Relaxed structures: Sc5RuPd4

In Sc5RuPd4, every Ru atom was replaced by Mn, Fe or Os. Each began in the structure of Sc5RuPd4, and the atoms and the lattice relaxed within its symmetry.

Sc5RuPd4 (P4/mmm), relaxed in PBEsol (our DFT code):
{"group": "P4/mmm", "cell": {"a": 3.233, "c": 16.338}, "sites": [["Pd", "2h", 0.5, 0.5, 0.1025], ["Pd", "2h", 0.5, 0.5, 0.3027], ["Ru", "1d", 0.5, 0.5, 0.5], ["Sc", "1a", 0, 0, 0], ["Sc", "2g", 0, 0, 0.2028], ["Sc", "2g", 0, 0, 0.407]]}

Sc5RuPd4 (P4/mmm), relaxed in AM05 (VASP):
{"group": "P4/mmm", "cell": {"a": 3.236, "c": 16.352}, "sites": [["Pd", "2h", 0.5, 0.5, 0.1026], ["Pd", "2h", 0.5, 0.5, 0.3028], ["Ru", "1d", 0.5, 0.5, 0.5], ["Sc", "1a", 0, 0, 0], ["Sc", "2g", 0, 0, 0.2028], ["Sc", "2g", 0, 0, 0.4071]]}

Sc5RuPd4 (P4/mmm), relaxed in r2SCAN+rVV10 (our DFT code):
{"group": "P4/mmm", "cell": {"a": 3.249, "c": 16.409}, "sites": [["Pd", "2h", 0.5, 0.5, 0.1026], ["Pd", "2h", 0.5, 0.5, 0.3026], ["Ru", "1d", 0.5, 0.5, 0.5], ["Sc", "1a", 0, 0, 0], ["Sc", "2g", 0, 0, 0.2027], ["Sc", "2g", 0, 0, 0.4071]]}

Sc5RuPd4 (P4/mmm), relaxed in MS0 (VASP):
{"group": "P4/mmm", "cell": {"a": 3.265, "c": 16.486}, "sites": [["Pd", "2h", 0.5, 0.5, 0.1028], ["Pd", "2h", 0.5, 0.5, 0.3031], ["Ru", "1d", 0.5, 0.5, 0.5], ["Sc", "1a", 0, 0, 0], ["Sc", "2g", 0, 0, 0.2027], ["Sc", "2g", 0, 0, 0.4065]]}

Sc5RuPd4 (P4/mmm), relaxed in HISS (our DFT code):
{"group": "P4/mmm", "cell": {"a": 3.26, "c": 16.578}, "sites": [["Pd", "2h", 0.5, 0.5, 0.1048], ["Pd", "2h", 0.5, 0.5, 0.3041], ["Ru", "1d", 0.5, 0.5, 0.5], ["Sc", "1a", 0, 0, 0], ["Sc", "2g", 0, 0, 0.2035], ["Sc", "2g", 0, 0, 0.4088]]}

Sc5RuPd4 (P4/mmm), relaxed in HSE06 (our DFT code):
{"group": "P4/mmm", "cell": {"a": 3.26, "c": 16.57}, "sites": [["Pd", "2h", 0.5, 0.5, 0.104], ["Pd", "2h", 0.5, 0.5, 0.3035], ["Ru", "1d", 0.5, 0.5, 0.5], ["Sc", "1a", 0, 0, 0], ["Sc", "2g", 0, 0, 0.2033], ["Sc", "2g", 0, 0, 0.4083]]}

Sc5MnPd4 (P4/mmm), spin-polarized, relaxed in PBEsol (our DFT code):
{"group": "P4/mmm", "cell": {"a": 3.211, "c": 16.45}, "sites": [["Mn", "1d", 0.5, 0.5, 0.5], ["Pd", "2h", 0.5, 0.5, 0.1035], ["Pd", "2h", 0.5, 0.5, 0.3036], ["Sc", "1a", 0, 0, 0], ["Sc", "2g", 0, 0, 0.2043], ["Sc", "2g", 0, 0, 0.4082]]}

Sc5MnPd4 (P4/mmm), spin-polarized, relaxed in r2SCAN+rVV10 (our DFT code):
{"group": "P4/mmm", "cell": {"a": 3.276, "c": 16.677}, "sites": [["Mn", "1d", 0.5, 0.5, 0.5], ["Pd", "2h", 0.5, 0.5, 0.1001], ["Pd", "2h", 0.5, 0.5, 0.2967], ["Sc", "1a", 0, 0, 0], ["Sc", "2g", 0, 0, 0.1981], ["Sc", "2g", 0, 0, 0.3964]]}

Sc5MnPd4 (P4/mmm), spin-polarized, relaxed in MS0 (VASP):
{"group": "P4/mmm", "cell": {"a": 3.283, "c": 16.851}, "sites": [["Mn", "1d", 0.5, 0.5, 0.5], ["Pd", "2h", 0.5, 0.5, 0.1006], ["Pd", "2h", 0.5, 0.5, 0.2983], ["Sc", "1a", 0, 0, 0], ["Sc", "2g", 0, 0, 0.1988], ["Sc", "2g", 0, 0, 0.3965]]}

Sc5MnPd4 (P4/mmm), spin-polarized, relaxed in HISS (our DFT code):
{"group": "P4/mmm", "cell": {"a": 3.32, "c": 16.889}, "sites": [["Mn", "1d", 0.5, 0.5, 0.5], ["Pd", "2h", 0.5, 0.5, 0.0999], ["Pd", "2h", 0.5, 0.5, 0.2967], ["Sc", "1a", 0, 0, 0], ["Sc", "2g", 0, 0, 0.1961], ["Sc", "2g", 0, 0, 0.3911]]}

Sc5FePd4 (P4/mmm), relaxed in PBEsol (our DFT code):
{"group": "P4/mmm", "cell": {"a": 3.192, "c": 16.461}, "sites": [["Fe", "1d", 0.5, 0.5, 0.5], ["Pd", "2h", 0.5, 0.5, 0.1042], ["Pd", "2h", 0.5, 0.5, 0.3059], ["Sc", "1a", 0, 0, 0], ["Sc", "2g", 0, 0, 0.2059], ["Sc", "2g", 0, 0, 0.411]]}

Sc5FePd4 (P4/mmm), relaxed in r2SCAN+rVV10 (our DFT code):
{"group": "P4/mmm", "cell": {"a": 3.21, "c": 16.528}, "sites": [["Fe", "1d", 0.5, 0.5, 0.5], ["Pd", "2h", 0.5, 0.5, 0.1045], ["Pd", "2h", 0.5, 0.5, 0.3059], ["Sc", "1a", 0, 0, 0], ["Sc", "2g", 0, 0, 0.2058], ["Sc", "2g", 0, 0, 0.411]]}

Sc5FePd4 (P4/mmm), relaxed in MS0 (VASP):
{"group": "P4/mmm", "cell": {"a": 3.239, "c": 16.535}, "sites": [["Fe", "1d", 0.5, 0.5, 0.5], ["Pd", "2h", 0.5, 0.5, 0.1048], ["Pd", "2h", 0.5, 0.5, 0.3062], ["Sc", "1a", 0, 0, 0], ["Sc", "2g", 0, 0, 0.2055], ["Sc", "2g", 0, 0, 0.41]]}

Sc5FePd4 (P4/mmm), relaxed in HISS (our DFT code):
{"group": "P4/mmm", "cell": {"a": 3.221, "c": 16.738}, "sites": [["Fe", "1d", 0.5, 0.5, 0.5], ["Pd", "2h", 0.5, 0.5, 0.1077], ["Pd", "2h", 0.5, 0.5, 0.307], ["Sc", "1a", 0, 0, 0], ["Sc", "2g", 0, 0, 0.2068], ["Sc", "2g", 0, 0, 0.4122]]}

Sc5OsPd4 (P4/mmm), relaxed in PBEsol (our DFT code):
{"group": "P4/mmm", "cell": {"a": 3.236, "c": 16.345}, "sites": [["Os", "1d", 0.5, 0.5, 0.5], ["Pd", "2h", 0.5, 0.5, 0.102], ["Pd", "2h", 0.5, 0.5, 0.3014], ["Sc", "1a", 0, 0, 0], ["Sc", "2g", 0, 0, 0.2023], ["Sc", "2g", 0, 0, 0.4067]]}

Sc5OsPd4 (P4/mmm), relaxed in AM05 (VASP):
{"group": "P4/mmm", "cell": {"a": 3.238, "c": 16.356}, "sites": [["Os", "1d", 0.5, 0.5, 0.5], ["Pd", "2h", 0.5, 0.5, 0.1021], ["Pd", "2h", 0.5, 0.5, 0.3017], ["Sc", "1a", 0, 0, 0], ["Sc", "2g", 0, 0, 0.2023], ["Sc", "2g", 0, 0, 0.4068]]}

Sc5OsPd4 (P4/mmm), relaxed in r2SCAN+rVV10 (our DFT code):
{"group": "P4/mmm", "cell": {"a": 3.251, "c": 16.421}, "sites": [["Os", "1d", 0.5, 0.5, 0.5], ["Pd", "2h", 0.5, 0.5, 0.1021], ["Pd", "2h", 0.5, 0.5, 0.3014], ["Sc", "1a", 0, 0, 0], ["Sc", "2g", 0, 0, 0.2023], ["Sc", "2g", 0, 0, 0.4068]]}

Sc5OsPd4 (P4/mmm), relaxed in MS0 (VASP):
{"group": "P4/mmm", "cell": {"a": 3.263, "c": 16.494}, "sites": [["Os", "1d", 0.5, 0.5, 0.5], ["Pd", "2h", 0.5, 0.5, 0.1023], ["Pd", "2h", 0.5, 0.5, 0.3021], ["Sc", "1a", 0, 0, 0], ["Sc", "2g", 0, 0, 0.2025], ["Sc", "2g", 0, 0, 0.4067]]}

Sc5OsPd4 (P4/mmm), relaxed in HISS (our DFT code):
{"group": "P4/mmm", "cell": {"a": 3.261, "c": 16.601}, "sites": [["Os", "1d", 0.5, 0.5, 0.5], ["Pd", "2h", 0.5, 0.5, 0.1044], ["Pd", "2h", 0.5, 0.5, 0.3028], ["Sc", "1a", 0, 0, 0], ["Sc", "2g", 0, 0, 0.2033], ["Sc", "2g", 0, 0, 0.4086]]}

Sc5OsPd4 (P4/mmm), relaxed in HSE06 (our DFT code):
{"group": "P4/mmm", "cell": {"a": 3.261, "c": 16.588}, "sites": [["Os", "1d", 0.5, 0.5, 0.5], ["Pd", "2h", 0.5, 0.5, 0.1035], ["Pd", "2h", 0.5, 0.5, 0.3022], ["Sc", "1a", 0, 0, 0], ["Sc", "2g", 0, 0, 0.2029], ["Sc", "2g", 0, 0, 0.4081]]}
